Relaxed structures: LaCuSbO

Films of LaCuSbO with (100) faces were cut to different thicknesses. Each has the bulk's composition, and bare surfaces. Indices refer to the conventional cell of the ordered crystal (P4/nmm). The in-plane lattice was held at the bulk's, and all atoms relaxed.

LaCuSbO (P4/nmm), relaxed in PW91 (SIESTA) (doubtful: it relaxed to a cell whose proportions differ from the given one's by over 8%):
{"group": "P4/nmm", "origin": 2, "cell": {"a": 4.196, "c": 9.448}, "sites": [["Cu", "2b", 0.25, 0.75, 0.5], ["La", "2c", 0.25, 0.25, 0.8746], ["O", "2a", 0.25, 0.75, 0], ["Sb", "2c", 0.25, 0.25, 0.3304]]}

The (100) surface of LaCuSbO (P4/nmm), 4.1 Å film, relaxed in PBE (VASP):
8
Lattice="4.0865 0 0 0 9.9974 0 0 0 15.0438" pbc="T T F"
Sb 2.043 6.298 5.887
O 0 0.589 6.731
Cu 0 5.088 6.865
La 2.043 1.487 7.341
La 0 8.511 7.703
Cu 2.043 4.91 8.179
O 2.043 9.408 8.313
Sb 0 3.699 9.157

The (100) surface of LaCuSbO (P4/nmm), 4.1 Å film, relaxed in PW91 (SIESTA):
8
Lattice="4.1937 0 0 0 9.4536 0 0 0 15.0438" pbc="T T F"
Sb 2.097 5.726 5.768
O 0 0.59 6.746
Cu 0 4.718 6.835
La 2.097 1.487 7.313
La 0 7.966 7.731
Cu 2.097 4.736 8.208
O 2.097 8.863 8.298
Sb 0 3.727 9.276

The (100) surface of LaCuSbO (P4/nmm), 6.1 Å film, relaxed in PBE (VASP):
12
Lattice="4.0865 0 0 0 9.9974 0 0 0 17.0876" pbc="T T F"
O 0 0.189 6.427
La 2.043 1.19 6.549
Sb 2.043 6.691 7.006
Cu 0 5.217 7.268
O 2.043 0.088 8.544
Sb 0 2.887 8.544
Cu 2.043 4.446 8.544
La 0 8.892 8.544
Cu 0 5.217 9.819
Sb 2.043 6.691 10.082
La 2.043 1.19 10.539
O 0 0.189 10.66

The (100) surface of LaCuSbO (P4/nmm), 6.1 Å film, relaxed in PW91 (SIESTA):
12
Lattice="4.1937 0 0 0 9.4536 0 0 0 17.0876" pbc="T T F"
O 0 0.168 6.359
La 2.097 1.126 6.495
Sb 2.097 6.374 6.945
Cu 0 4.947 7.265
O 2.097 0.095 8.544
Sb 0 2.65 8.544
Cu 2.097 4.167 8.544
La 0 8.41 8.544
Cu 0 4.947 9.823
Sb 2.097 6.374 10.142
La 2.097 1.126 10.593
O 0 0.168 10.729

The (100) surface of LaCuSbO (P4/nmm), 8.2 Å film, relaxed in PW91 (SIESTA):
16
Lattice="4.1937 0 0 0 9.4536 0 0 0 19.1314" pbc="T T F"
O 0 0.925 6.472
Sb 2.097 6.104 6.581
La 2.097 1.857 6.763
Cu 0 5.025 7.677
La 0 8.631 8.18
O 2.097 0.289 8.437
Cu 2.097 4.211 8.727
Sb 0 2.824 9.363
Sb 2.097 6.63 9.768
Cu 0 5.243 10.405
O 0 9.164 10.694
La 2.097 0.823 10.952
Cu 2.097 4.428 11.454
La 0 7.596 12.369
Sb 0 3.35 12.551
O 2.097 8.528 12.659
